Relaxed structures: Sn2Pt2S6TeSe

In Sn2Pt2S6TeSe, every Sn atom was replaced by Ti or V. Each began in the structure of Sn2Pt2S6TeSe, and the atoms and the lattice relaxed within its symmetry.

Ti2Pt2S6TeSe (Cm), relaxed in rVV10:
{"group": "Cm", "cell": {"a": 11.691, "b": 7.169, "c": 8.078, "beta": 131.89}, "sites": [["Pt", "4b", 0.2411, 0.2526, 0.4753], ["S", "2a", 0.2933, 0, 0.3202], ["S", "2a", 0.2963, 0.5, 0.3121], ["S", "4b", 0.0135, 0.2513, 0.8118], ["S", "4b", 0.4605, 0.2491, 0.1709], ["Se", "2a", 0.2171, 0.5, 0.6725], ["Te", "2a", 0.2017, 0, 0.6791], ["Ti", "2a", 0.0275, 0, 0.0453], ["Ti", "2a", 0.0336, 0.5, 0.0547]]}

Ti2Pt2S6TeSe (Cm), relaxed in HSE06+D3(BJ):
{"group": "Cm", "cell": {"a": 11.261, "b": 6.975, "c": 7.813, "beta": 131.9}, "sites": [["Pt", "4b", 0.2415, 0.253, 0.4747], ["S", "2a", 0.2964, 0, 0.3225], ["S", "2a", 0.2992, 0.5, 0.3139], ["S", "4b", 0.0161, 0.2515, 0.8122], ["S", "4b", 0.457, 0.2496, 0.1715], ["Se", "2a", 0.2158, 0.5, 0.6709], ["Te", "2a", 0.2016, 0, 0.6779], ["Ti", "2a", 0.0258, 0, 0.0437], ["Ti", "2a", 0.0321, 0.5, 0.0543]]}

V2Pt2S6TeSe (Cm), spin-polarized, relaxed in r2SCAN+D3(BJ):
{"group": "Cm", "cell": {"a": 11.503, "b": 7.029, "c": 7.924, "beta": 132.74}, "sites": [["Pt", "4b", 0.2389, 0.2529, 0.4714], ["S", "2a", 0.293, 0, 0.3202], ["S", "2a", 0.296, 0.5, 0.3121], ["S", "4b", 0.0132, 0.2522, 0.8193], ["S", "4b", 0.457, 0.2485, 0.163], ["Se", "2a", 0.2217, 0.5, 0.6748], ["Te", "2a", 0.2076, 0, 0.682], ["V", "2a", 0.0288, 0, 0.0469], ["V", "2a", 0.0347, 0.5, 0.0565]]}

V2Pt2S6TeSe (Cm), spin-polarized, relaxed in rVV10:
{"group": "Cm", "cell": {"a": 11.462, "b": 7.11, "c": 8.007, "beta": 131.96}, "sites": [["Pt", "4b", 0.2388, 0.2527, 0.4721], ["S", "2a", 0.2944, 0, 0.3175], ["S", "2a", 0.2978, 0.5, 0.3095], ["S", "4b", 0.0149, 0.2524, 0.8202], ["S", "4b", 0.4549, 0.2481, 0.1598], ["Se", "2a", 0.219, 0.5, 0.6781], ["Te", "2a", 0.2046, 0, 0.6859], ["V", "2a", 0.0302, 0, 0.0471], ["V", "2a", 0.0367, 0.5, 0.0576]]}

V2Pt2S6TeSe (Cm), spin-polarized, relaxed in HSE06+D3(BJ):
{"group": "Cm", "cell": {"a": 10.988, "b": 6.983, "c": 7.694, "beta": 132.02}, "sites": [["Pt", "4b", 0.2387, 0.2531, 0.4703], ["S", "2a", 0.2987, 0, 0.3205], ["S", "2a", 0.3012, 0.5, 0.3114], ["S", "4b", 0.0189, 0.2518, 0.8209], ["S", "4b", 0.4492, 0.2496, 0.1601], ["Se", "2a", 0.2186, 0.5, 0.6752], ["Te", "2a", 0.2042, 0, 0.6827], ["V", "2a", 0.0292, 0, 0.0496], ["V", "2a", 0.0344, 0.5, 0.0579]]}

Ti2Pt2S6TeSe (Cm), held on the lattice of Sn2Pt2S6TeSe, relaxed in r2SCAN+D3(BJ):
{"group": "Cm", "cell": {"a": 11.516, "b": 7.387, "c": 8.515, "beta": 131.82}, "sites": [["Pt", "4b", 0.245, 0.2549, 0.4875], ["S", "2a", 0.2775, 0, 0.3342], ["S", "2a", 0.2969, 0.5, 0.3359], ["S", "4b", 0.0151, 0.253, 0.8187], ["S", "4b", 0.4715, 0.2522, 0.1687], ["Se", "2a", 0.2095, 0.5, 0.6553], ["Te", "2a", 0.2034, 0, 0.6641], ["Ti", "2a", 0.0168, 0, 0.998], ["Ti", "2a", 0.0326, 0.5, 0.0627]]}

Ti2Pt2S6TeSe (Cm), held on the lattice of Sn2Pt2S6TeSe, relaxed in rVV10:
{"group": "Cm", "cell": {"a": 11.192, "b": 7.584, "c": 8.534, "beta": 130.4}, "sites": [["Pt", "4b", 0.2448, 0.2556, 0.4879], ["S", "2a", 0.2773, 0, 0.3306], ["S", "2a", 0.3007, 0.5, 0.3333], ["S", "4b", 0.0203, 0.2509, 0.8198], ["S", "4b", 0.4673, 0.2506, 0.167], ["Se", "2a", 0.2045, 0.5, 0.6568], ["Te", "2a", 0.201, 0, 0.6678], ["Ti", "2a", 0.0181, 0, 0.9949], ["Ti", "2a", 0.0337, 0.5, 0.0672]]}

Ti2Pt2S6TeSe (Cm), held on the lattice of Sn2Pt2S6TeSe, relaxed in HSE06+D3(BJ):
{"group": "Cm", "cell": {"a": 10.934, "b": 7.332, "c": 8.268, "beta": 130.56}, "sites": [["Pt", "4b", 0.2451, 0.2544, 0.4853], ["S", "2a", 0.2889, 0, 0.3353], ["S", "2a", 0.3003, 0.5, 0.3302], ["S", "4b", 0.0175, 0.2509, 0.8182], ["S", "4b", 0.4627, 0.2512, 0.166], ["Se", "2a", 0.2077, 0.5, 0.6554], ["Te", "2a", 0.2006, 0, 0.6661], ["Ti", "2a", 0.0203, 0, 0.0187], ["Ti", "2a", 0.0314, 0.5, 0.0553]]}
